Relaxed structures: VTaNbC3

In VTaNbC3, every V atom was replaced by Ti, Cr, Mo or Hf. Each began in the structure of VTaNbC3, and the atoms and the lattice relaxed within its symmetry.

VTaNbC3 (I4mm), relaxed in LDA (GPAW):
{"group": "I4mm", "cell": {"a": 3.062, "c": 12.993}, "sites": [["C", "2a", 0, 0, 0.166], ["C", "2a", 0, 0, 0.5031], ["C", "2a", 0, 0, 0.831], ["Nb", "2a", 0, 0, 0.3275], ["Ta", "2a", 0, 0, 0.004], ["V", "2a", 0, 0, 0.6684]]}

VTaNbC3 (I4mm), relaxed in LAK (VASP):
{"group": "I4mm", "cell": {"a": 3.127, "c": 13.344}, "sites": [["C", "2a", 0, 0, 0.165], ["C", "2a", 0, 0, 0.5032], ["C", "2a", 0, 0, 0.832], ["Nb", "2a", 0, 0, 0.3254], ["Ta", "2a", 0, 0, 0.0061], ["V", "2a", 0, 0, 0.6683]]}

TiTaNbC3 (I4mm), relaxed in LDA (GPAW):
{"group": "I4mm", "cell": {"a": 3.093, "c": 13.091}, "sites": [["C", "2a", 0, 0, 0.1663], ["C", "2a", 0, 0, 0.5021], ["C", "2a", 0, 0, 0.8317], ["Nb", "2a", 0, 0, 0.3299], ["Ta", "2a", 0, 0, 0.0028], ["Ti", "2a", 0, 0, 0.6672]]}

MoTaNbC3 (I4mm), unstable to distortion according to a learned potential, relaxed in LDA (GPAW):
{"group": "I4mm", "cell": {"a": 3.093, "c": 13.156}, "sites": [["C", "2a", 0, 0, 0.1651], ["C", "2a", 0, 0, 0.5005], ["C", "2a", 0, 0, 0.8345], ["Mo", "2a", 0, 0, 0.6695], ["Nb", "2a", 0, 0, 0.329], ["Ta", "2a", 0, 0, 0.0014]]}

HfTaNbC3 (I4mm), relaxed in LDA (GPAW):
{"group": "I4mm", "cell": {"a": 3.158, "c": 13.383}, "sites": [["C", "2a", 0, 0, 0.1657], ["C", "2a", 0, 0, 0.4982], ["C", "2a", 0, 0, 0.8358], ["Hf", "2a", 0, 0, 0.6672], ["Nb", "2a", 0, 0, 0.3333], ["Ta", "2a", 0, 0, 0.9998]]}

HfTaNbC3 (I4mm), relaxed in LAK (VASP):
{"group": "I4mm", "cell": {"a": 3.225, "c": 13.671}, "sites": [["C", "2a", 0, 0, 0.1644], ["C", "2a", 0, 0, 0.4992], ["C", "2a", 0, 0, 0.8359], ["Hf", "2a", 0, 0, 0.6672], ["Nb", "2a", 0, 0, 0.3333], ["Ta", "2a", 0, 0, 0.9999]]}

TiTaNbC3 (I4mm), held on the lattice of VTaNbC3, relaxed in LDA (GPAW):
{"group": "I4mm", "cell": {"a": 3.062, "c": 12.991}, "sites": [["C", "2a", 0, 0, 0.1663], ["C", "2a", 0, 0, 0.5021], ["C", "2a", 0, 0, 0.8316], ["Nb", "2a", 0, 0, 0.3301], ["Ta", "2a", 0, 0, 0.0027], ["Ti", "2a", 0, 0, 0.6672]]}
